Relaxed structures: CaMgZn2Al2

One point defect at a time was put into CaMgZn2Al2: Mg vacancy; Ca-on-Mg antisite; Zn vacancy. The perfect cell has 36 atoms. Its lattice was held, and the atoms relaxed.

CaMgZn2Al2 (P-3m1), relaxed in PBEsol:
{"group": "P-3m1", "cell": {"a": 4.401, "c": 6.935}, "sites": [["Al", "2d", "1/3", "2/3", 0.7183], ["Ca", "1a", 0, 0, 0], ["Mg", "1b", 0, 0, 0.5], ["Zn", "2d", "1/3", "2/3", 0.2809]]}

CaMgZn2Al2 (P-3m1), relaxed in r2SCAN+D3(BJ)-ATM:
{"group": "P-3m1", "cell": {"a": 4.381, "c": 7.033}, "sites": [["Al", "2d", "1/3", "2/3", 0.2873], ["Ca", "1a", 0, 0, 0], ["Mg", "1b", 0, 0, 0.5], ["Zn", "2d", "1/3", "2/3", 0.7144]]}

A neutral Mg vacancy in CaMgZn2Al2 (P-3m1), 36-atom cell, relaxed in r2SCAN:
{"group": "P-31m", "cell": {"a": 7.615, "c": 14.209}, "sites": [["Al", "6k", 0, 0.3117, 0.5867], ["Al", "6k", 0, 0.3336, 0.1089], ["Ca", "2e", 0, 0, 0.2515], ["Ca", "4h", "1/3", "2/3", 0.2525], ["Mg", "1a", 0, 0, 0], ["Mg", "2c", "1/3", "2/3", 0], ["Mg", "2d", "1/3", "2/3", 0.5], ["Zn", "6k", 0, 0.3332, 0.8957], ["Zn", "6k", 0, 0.3462, 0.3908]]}

A neutral Mg vacancy in CaMgZn2Al2 (P-3m1), 36-atom cell, relaxed in PBEsol:
{"group": "P-31m", "cell": {"a": 7.622, "c": 13.871}, "sites": [["Al", "6k", 0, 0.3094, 0.5879], ["Al", "6k", 0, 0.3335, 0.1115], ["Ca", "2e", 0, 0, 0.2516], ["Ca", "4h", "1/3", "2/3", 0.2522], ["Mg", "1a", 0, 0, 0], ["Mg", "2c", "1/3", "2/3", 0], ["Mg", "2d", "1/3", "2/3", 0.5], ["Zn", "6k", 0, 0.3332, 0.8937], ["Zn", "6k", 0, 0.3478, 0.3875]]}

A neutral Mg vacancy in CaMgZn2Al2 (P-3m1), 36-atom cell, relaxed in r2SCAN+D3(BJ)-ATM:
{"group": "P-31m", "cell": {"a": 7.587, "c": 14.065}, "sites": [["Al", "6k", 0, 0.3111, 0.5865], ["Al", "6k", 0, 0.3336, 0.1094], ["Ca", "2e", 0, 0, 0.2517], ["Ca", "4h", "1/3", "2/3", 0.2525], ["Mg", "1a", 0, 0, 0], ["Mg", "2c", "1/3", "2/3", 0], ["Mg", "2d", "1/3", "2/3", 0.5], ["Zn", "6k", 0, 0.3332, 0.8956], ["Zn", "6k", 0, 0.3466, 0.3896]]}

A neutral Ca-on-Mg antisite in CaMgZn2Al2 (P-3m1), 36-atom cell, relaxed in r2SCAN:
{"group": "P-31m", "cell": {"a": 7.615, "c": 14.209}, "sites": [["Al", "6k", 0, 0.3335, 0.1052], ["Al", "6k", 0, 0.3383, 0.6098], ["Ca", "1b", 0, 0, 0.5], ["Ca", "2e", 0, 0, 0.2472], ["Ca", "4h", "1/3", "2/3", 0.2476], ["Mg", "1a", 0, 0, 0], ["Mg", "2c", "1/3", "2/3", 0], ["Mg", "2d", "1/3", "2/3", 0.5], ["Zn", "6k", 0, 0.3332, 0.8932], ["Zn", "6k", 0, 0.3356, 0.3903]]}

A neutral Ca-on-Mg antisite in CaMgZn2Al2 (P-3m1), 36-atom cell, relaxed in PBEsol:
{"group": "P-31m", "cell": {"a": 7.622, "c": 13.871}, "sites": [["Al", "6k", 0, 0.3334, 0.1085], ["Al", "6k", 0, 0.3377, 0.6121], ["Ca", "1b", 0, 0, 0.5], ["Ca", "2e", 0, 0, 0.2477], ["Ca", "4h", "1/3", "2/3", 0.248], ["Mg", "1a", 0, 0, 0], ["Mg", "2c", "1/3", "2/3", 0], ["Mg", "2d", "1/3", "2/3", 0.5], ["Zn", "6k", 0, 0.3331, 0.8903], ["Zn", "6k", 0, 0.3355, 0.3879]]}

A neutral Ca-on-Mg antisite in CaMgZn2Al2 (P-3m1), 36-atom cell, relaxed in r2SCAN+D3(BJ)-ATM:
{"group": "P-31m", "cell": {"a": 7.587, "c": 14.065}, "sites": [["Al", "6k", 0, 0.3335, 0.1055], ["Al", "6k", 0, 0.3383, 0.6099], ["Ca", "1b", 0, 0, 0.5], ["Ca", "2e", 0, 0, 0.2474], ["Ca", "4h", "1/3", "2/3", 0.2477], ["Mg", "1a", 0, 0, 0], ["Mg", "2c", "1/3", "2/3", 0], ["Mg", "2d", "1/3", "2/3", 0.5], ["Zn", "6k", 0, 0.3332, 0.8927], ["Zn", "6k", 0, 0.3356, 0.39]]}

A neutral Zn vacancy in CaMgZn2Al2 (P-3m1), 36-atom cell, relaxed in r2SCAN:
{"group": "P31m", "cell": {"a": 7.615, "c": 14.209}, "sites": [["Al", "1a", 0, 0, 0.1426], ["Al", "1a", 0, 0, 0.6756], ["Al", "2b", "1/3", "2/3", 0.1446], ["Al", "2b", "1/3", "2/3", 0.6377], ["Al", "3c", 0, 0.6665, 0.3567], ["Al", "3c", 0, 0.6962, 0.8484], ["Ca", "3c", 0, 0.3283, 0.5003], ["Ca", "3c", 0, 0.3439, 0.9993], ["Mg", "3c", 0, 0.3337, 0.2501], ["Mg", "3c", 0, 0.3541, 0.7487], ["Zn", "1a", 0, 0, 0.3535], ["Zn", "2b", "1/3", "2/3", 0.3582], ["Zn", "2b", "1/3", "2/3", 0.8547], ["Zn", "3c", 0, 0.6681, 0.1435], ["Zn", "3c", 0, 0.67, 0.6459]]}

A neutral Zn vacancy in CaMgZn2Al2 (P-3m1), 36-atom cell, relaxed in PBEsol:
{"group": "P31m", "cell": {"a": 7.622, "c": 13.871}, "sites": [["Al", "1a", 0, 0, 0.1289], ["Al", "1a", 0, 0, 0.6825], ["Al", "2b", "1/3", "2/3", 0.1442], ["Al", "2b", "1/3", "2/3", 0.6337], ["Al", "3c", 0, 0.6659, 0.3596], ["Al", "3c", 0, 0.7554, 0.851], ["Ca", "3c", 0, 0.3276, 0.5005], ["Ca", "3c", 0, 0.3604, 0.9995], ["Mg", "3c", 0, 0.3306, 0.2502], ["Mg", "3c", 0, 0.369, 0.7477], ["Zn", "1a", 0, 0, 0.3566], ["Zn", "2b", "1/3", "2/3", 0.3628], ["Zn", "2b", "1/3", "2/3", 0.855], ["Zn", "3c", 0, 0.67, 0.1442], ["Zn", "3c", 0, 0.6735, 0.6412]]}

A neutral Zn vacancy in CaMgZn2Al2 (P-3m1), 36-atom cell, relaxed in r2SCAN+D3(BJ)-ATM:
{"group": "P31m", "cell": {"a": 7.587, "c": 14.065}, "sites": [["Al", "1a", 0, 0, 0.1408], ["Al", "1a", 0, 0, 0.6884], ["Al", "2b", "1/3", "2/3", 0.1446], ["Al", "2b", "1/3", "2/3", 0.636], ["Al", "3c", 0, 0.6665, 0.3571], ["Al", "3c", 0, 0.7044, 0.8483], ["Ca", "3c", 0, 0.3278, 0.5001], ["Ca", "3c", 0, 0.3468, 0.9992], ["Mg", "3c", 0, 0.3334, 0.25], ["Mg", "3c", 0, 0.3594, 0.7483], ["Zn", "1a", 0, 0, 0.3535], ["Zn", "2b", "1/3", "2/3", 0.3586], ["Zn", "2b", "1/3", "2/3", 0.8544], ["Zn", "3c", 0, 0.6683, 0.1431], ["Zn", "3c", 0, 0.6724, 0.6444]]}
